Relaxed structures: Li2Ba2BiSb

Biaxial strain was applied to Li2Ba2BiSb in the (001) plane. Positive strain is tensile. Indices refer to the conventional cell of the ordered crystal (Imma). On the tetragonal axes of the simpler crystal in which Bi and Sb aren't told apart, (001) is of the type {001}. The atoms and the rest of the lattice relaxed, so that the only stress is the imposed one.

Li2Ba2BiSb (Imma), -2% biaxial strain in the (001) plane, relaxed in HSE06 (VASP):
{"group": "Imma", "cell": {"a": 6.909, "b": 6.91, "c": 15.571}, "sites": [["Ba", "4e", 0, 0.25, 0.4075], ["Ba", "4e", 0, 0.25, 0.9082], ["Bi", "4e", 0, 0.25, 0.6448], ["Li", "8g", 0.25, 0.0058, 0.25], ["Sb", "4e", 0, 0.25, 0.1453]]}

Li2Ba2BiSb (Imma), -2% biaxial strain in the (001) plane, relaxed in PBEsol (VASP):
{"group": "Imma", "cell": {"a": 6.834, "b": 6.836, "c": 15.387}, "sites": [["Ba", "4e", 0, 0.25, 0.0907], ["Ba", "4e", 0, 0.25, 0.5914], ["Bi", "4e", 0, 0.25, 0.3552], ["Li", "8g", 0.25, 0.006, 0.75], ["Sb", "4e", 0, 0.25, 0.855]]}

Li2Ba2BiSb (Imma), -2% biaxial strain in the (001) plane, relaxed in r2SCAN (VASP):
{"group": "Imma", "cell": {"a": 6.933, "b": 6.934, "c": 15.586}, "sites": [["Ba", "4e", 0, 0.25, 0.3421], ["Ba", "4e", 0, 0.25, 0.8411], ["Bi", "4e", 0, 0.25, 0.1055], ["Li", "8f", 0.2451, 0, 0.5], ["Sb", "4e", 0, 0.25, 0.6047]]}

Li2Ba2BiSb (Imma), -1% biaxial strain in the (001) plane, relaxed in HSE06 (VASP):
{"group": "Imma", "cell": {"a": 6.979, "b": 6.981, "c": 15.431}, "sites": [["Ba", "4e", 0, 0.25, 0.0935], ["Ba", "4e", 0, 0.25, 0.5926], ["Bi", "4e", 0, 0.25, 0.8553], ["Li", "8g", 0.25, 0.0056, 0.25], ["Sb", "4e", 0, 0.25, 0.3545]]}

Li2Ba2BiSb (Imma), -1% biaxial strain in the (001) plane, relaxed in PBEsol (VASP):
{"group": "Imma", "cell": {"a": 6.904, "b": 6.906, "c": 15.248}, "sites": [["Ba", "4e", 0, 0.25, 0.4072], ["Ba", "4e", 0, 0.25, 0.9081], ["Bi", "4e", 0, 0.25, 0.6446], ["Li", "8g", 0.25, 0.0058, 0.25], ["Sb", "4e", 0, 0.25, 0.1452]]}

Li2Ba2BiSb (Imma), -1% biaxial strain in the (001) plane, relaxed in r2SCAN (VASP):
{"group": "Imma", "cell": {"a": 7.004, "b": 7.005, "c": 15.442}, "sites": [["Ba", "4e", 0, 0.25, 0.342], ["Ba", "4e", 0, 0.25, 0.8432], ["Bi", "4e", 0, 0.25, 0.6056], ["Li", "8f", 0.2452, 0, 0], ["Sb", "4e", 0, 0.25, 0.1045]]}

Li2Ba2BiSb (Imma), +1% biaxial strain in the (001) plane, relaxed in HSE06 (VASP):
{"group": "Imma", "cell": {"a": 7.12, "b": 7.122, "c": 15.175}, "sites": [["Ba", "4e", 0, 0.25, 0.406], ["Ba", "4e", 0, 0.25, 0.9048], ["Bi", "4e", 0, 0.25, 0.1447], ["Li", "8g", 0.25, 0.0055, 0.75], ["Sb", "4e", 0, 0.25, 0.6459]]}

Li2Ba2BiSb (Imma), +1% biaxial strain in the (001) plane, relaxed in PBEsol (VASP):
{"group": "Imma", "cell": {"a": 7.044, "b": 7.045, "c": 14.995}, "sites": [["Ba", "4e", 0, 0.25, 0.0949], ["Ba", "4e", 0, 0.25, 0.5935], ["Bi", "4e", 0, 0.25, 0.8555], ["Li", "8g", 0.25, 0.0056, 0.25], ["Sb", "4e", 0, 0.25, 0.3544]]}

Li2Ba2BiSb (Imma), +1% biaxial strain in the (001) plane, relaxed in r2SCAN (VASP):
{"group": "Imma", "cell": {"a": 7.146, "b": 7.147, "c": 15.197}, "sites": [["Ba", "4e", 0, 0.25, 0.3435], ["Ba", "4e", 0, 0.25, 0.8449], ["Bi", "4e", 0, 0.25, 0.6055], ["Li", "8f", 0.2453, 0, 0], ["Sb", "4e", 0, 0.25, 0.1041]]}

Li2Ba2BiSb (Imma), +2% biaxial strain in the (001) plane, relaxed in HSE06 (VASP):
{"group": "Imma", "cell": {"a": 7.191, "b": 7.192, "c": 15.064}, "sites": [["Ba", "4e", 0, 0.25, 0.4041], ["Ba", "4e", 0, 0.25, 0.9055], ["Bi", "4e", 0, 0.25, 0.6449], ["Li", "8g", 0.25, 0.0054, 0.25], ["Sb", "4e", 0, 0.25, 0.1462]]}

Li2Ba2BiSb (Imma), +2% biaxial strain in the (001) plane, relaxed in PBEsol (VASP):
{"group": "Imma", "cell": {"a": 7.113, "b": 7.115, "c": 14.884}, "sites": [["Ba", "4e", 0, 0.25, 0.4044], ["Ba", "4e", 0, 0.25, 0.9059], ["Bi", "4e", 0, 0.25, 0.6446], ["Li", "8g", 0.25, 0.0056, 0.25], ["Sb", "4e", 0, 0.25, 0.1458]]}

Li2Ba2BiSb (Imma), +2% biaxial strain in the (001) plane, relaxed in r2SCAN (VASP):
{"group": "Imma", "cell": {"a": 7.216, "b": 7.217, "c": 15.09}, "sites": [["Ba", "4e", 0, 0.25, 0.344], ["Ba", "4e", 0, 0.25, 0.8457], ["Bi", "4e", 0, 0.25, 0.6054], ["Li", "8f", 0.2456, 0, 0], ["Sb", "4e", 0, 0.25, 0.1038]]}

Li2Ba2BiSb (Imma), +2% biaxial strain in the (001) plane, other dimensions held, relaxed in HSE06 (VASP):
{"group": "Imma", "cell": {"a": 7.191, "b": 7.192, "c": 15.297}, "sites": [["Ba", "4e", 0, 0.25, 0.4045], ["Ba", "4e", 0, 0.25, 0.9056], ["Bi", "4e", 0, 0.25, 0.6446], ["Li", "8g", 0.25, 0.0057, 0.25], ["Sb", "4e", 0, 0.25, 0.1459]]}

Li2Ba2BiSb (Imma), +2% biaxial strain in the (001) plane, other dimensions held, relaxed in PBEsol (VASP):
{"group": "Imma", "cell": {"a": 7.113, "b": 7.115, "c": 15.117}, "sites": [["Ba", "4e", 0, 0.25, 0.0951], ["Ba", "4e", 0, 0.25, 0.5939], ["Bi", "4e", 0, 0.25, 0.8557], ["Li", "8g", 0.25, 0.0059, 0.25], ["Sb", "4e", 0, 0.25, 0.3545]]}

Li2Ba2BiSb (Imma), +2% biaxial strain in the (001) plane, other dimensions held, relaxed in r2SCAN (VASP):
{"group": "Imma", "cell": {"a": 7.216, "b": 7.217, "c": 15.317}, "sites": [["Ba", "4e", 0, 0.25, 0.3441], ["Ba", "4e", 0, 0.25, 0.8449], ["Bi", "4e", 0, 0.25, 0.6055], ["Li", "8f", 0.2441, 0, 0], ["Sb", "4e", 0, 0.25, 0.1043]]}
